Relaxed structures: CrPt2Al

The amount of Ga in CrPt2Al was varied, by putting it in place of one Al atom in cells of 32 and 16 atoms. In each cell the atoms and the lattice relaxed.

CrPt2Al (P4/mmm), spin-polarized, relaxed in PBEsol (our DFT code):
{"group": "P4/mmm", "cell": {"a": 3.961, "c": 3.627}, "sites": [["Al", "1c", 0.5, 0.5, 0], ["Cr", "1a", 0, 0, 0], ["Pt", "2e", 0, 0.5, 0.5]]}

CrPt2Al (P4/mmm), spin-polarized, relaxed in HSE06 (our DFT code):
{"group": "P4/mmm", "cell": {"a": 4.043, "c": 3.58}, "sites": [["Al", "1c", 0.5, 0.5, 0], ["Cr", "1a", 0, 0, 0], ["Pt", "2e", 0, 0.5, 0.5]]}

Ga substituting for Al in CrPt2Al (P4/mmm), 12.5% Ga, spin-polarized, relaxed in PBEsol (our DFT code):
{"group": "I4/mmm", "cell": {"a": 7.919, "c": 14.547}, "sites": [["Al", "2a", 0, 0, 0], ["Al", "4c", 0, 0.5, 0], ["Al", "4d", 0, 0.5, 0.25], ["Al", "4e", 0, 0, 0.249], ["Cr", "8f", 0.25, 0.25, 0.25], ["Cr", "8h", 0.2481, 0.2481, 0.5], ["Ga", "2b", 0, 0, 0.5], ["Pt", "16n", 0, 0.2497, 0.1241], ["Pt", "16n", 0, 0.2511, 0.3733]]}

Ga substituting for Al in CrPt2Al (P4/mmm), 12.5% Ga, spin-polarized, relaxed in r2SCAN (VASP):
{"group": "I4/mmm", "cell": {"a": 8.056, "c": 14.41}, "sites": [["Al", "2b", 0, 0, 0.5], ["Al", "4c", 0, 0.5, 0], ["Al", "4d", 0, 0.5, 0.25], ["Al", "4e", 0, 0, 0.2509], ["Cr", "8f", 0.25, 0.25, 0.25], ["Cr", "8h", 0.2483, 0.2483, 0], ["Ga", "2a", 0, 0, 0], ["Pt", "16n", 0, 0.2495, 0.3758], ["Pt", "16n", 0, 0.2514, 0.1268]]}

Ga substituting for Al in CrPt2Al (P4/mmm), 25% Ga, spin-polarized, relaxed in PBEsol (our DFT code):
{"group": "I4/mmm", "cell": {"a": 7.917, "c": 7.284}, "sites": [["Al", "2b", 0, 0, 0.5], ["Al", "4c", 0, 0.5, 0], ["Cr", "8h", 0.2451, 0.2451, 0], ["Ga", "2a", 0, 0, 0], ["Pt", "16n", 0, 0.2509, 0.2568]]}

Ga substituting for Al in CrPt2Al (P4/mmm), 25% Ga, spin-polarized, relaxed in r2SCAN (VASP):
{"group": "I4/mmm", "cell": {"a": 8.041, "c": 7.243}, "sites": [["Al", "2b", 0, 0, 0.5], ["Al", "4c", 0, 0.5, 0], ["Cr", "8h", 0.2447, 0.2447, 0], ["Ga", "2a", 0, 0, 0], ["Pt", "16n", 0, 0.251, 0.2578]]}

Ga substituting for Al in CrPt2Al (P4/mmm), 25% Ga, spin-polarized, relaxed in HSE06 (our DFT code):
{"group": "I4/mmm", "cell": {"a": 8.079, "c": 7.2}, "sites": [["Al", "2b", 0, 0, 0.5], ["Al", "4c", 0, 0.5, 0], ["Cr", "8h", 0.2459, 0.2459, 0], ["Ga", "2a", 0, 0, 0], ["Pt", "16n", 0, 0.251, 0.2565]]}
